Relaxed structures: WSi2

In WSi2, every Si atom was replaced by C, Sn or Pb. Each began in the structure of WSi2, and the atoms and the lattice relaxed within its symmetry.

WC2 (P6222), unstable to distortion according to a learned potential, relaxed in PBEsol (VASP):
{"group": "P6_222", "cell": {"a": 4.076, "c": 5.462}, "sites": [["C", "6j", 0.1555, 0.3111, 0.5], ["W", "3d", 0, 0.5, "1/6"]]}

WSn2 (P6222), relaxed in PBEsol (VASP):
{"group": "P6_222", "cell": {"a": 5.175, "c": 7.442}, "sites": [["Sn", "6j", 0.169, 0.3379, 0.5], ["W", "3d", 0, 0.5, "1/6"]]}

WPb2 (P6222), relaxed in PBEsol (VASP):
{"group": "P6_222", "cell": {"a": 5.458, "c": 7.553}, "sites": [["Pb", "6j", 0.1716, 0.3432, 0.5], ["W", "3d", 0, 0.5, "1/6"]]}
